Trigonal Na5AuAs2 from first principles

This crystal was built from K5AuBi2 (R-3m) by replacing Bi by As, then replacing K by Na.

Structure relaxed by PBEsol in the program VASP. Also run on that structure: G0W0@HSE06 (VASP). Relaxed separately: the machine-learned potential MACE-MPA-0 and r2SCAN (GPAW).

Computing times, on virtual CPUs of a shared AMD EPYC server
Method | k-points | One run
PBEsol (VASP) | 6×6×6 | not given
r2SCAN (GPAW) | 6×6×6 | 6.3 min on 8 CPUs
B1WC (VASP) | 4×4×4 | not given
HSE06 (VASP) | 3×3×3 | not given
G0W0@HSE06 (VASP) | 4×4×4 | not given
evGW0@PBEsol (VASP) | 4×4×4 | not given
MACE-MPA-0 | n/a | under 1 s on 1 CPU
One run is the wall time to compute the 8-atom cell from scratch, at fixed geometry with those k-points, plus any analysis of its bands, orbitals and charges, which differs between methods. Semilocal runs correct the energies, forces and stresses of HSE06 (VASP) for a coarse k-mesh, and a single run's time leaves them out.

The G0W0@HSE06 gap is rough, as its basis and k-mesh aren't fully converged.

The crystal is trigonal (R-3m). Its primitive cell in JSON:
{"lattice_angstrom": [[5.0274, 0.0, 0.0], [-2.5137, -4.3538, 0.0], [0.0, 2.9026, -8.4673]], "species": ["Na", "Na", "Na", "Na", "Na", "Au", "As", "As"], "fractional": [[0.0, 0.0, 0.0], [0.8759, 0.7517, 0.6276], [0.1241, 0.2483, 0.3724], [0.7195, 0.439, 0.1585], [0.2805, 0.561, 0.8415], [0.5, 0.0, 0.5], [0.597, 0.1939, 0.7909], [0.403, 0.8061, 0.2091]]}

Property | PBEsol | G0W0@HSE06 | MACE-MPA-0 | r2SCAN
Band gap (eV) | 0.38 | 1.11 | n/a | 0.70
Formation energy (eV/atom) | −0.426 | n/a | −0.468 | −0.571
Volume per atom (Å³) | 23.17 | n/a | 23.71 | 23.34
Bulk modulus (GPa) | 29 | n/a | 31 | 30
Harmonic-mean electron mass (m_e) | 0.476 | n/a | n/a | n/a
Harmonic-mean hole mass (m_e) | 0.42 | n/a | n/a | n/a

In PBEsol the gap is indirect; the valence edge is mainly As p and Au d. The self-consistent evGW0@PBEsol in the program VASP gives a band gap of 0.94 eV.

At 0 K, PBEsol finds no imaginary vibration at the zone centre.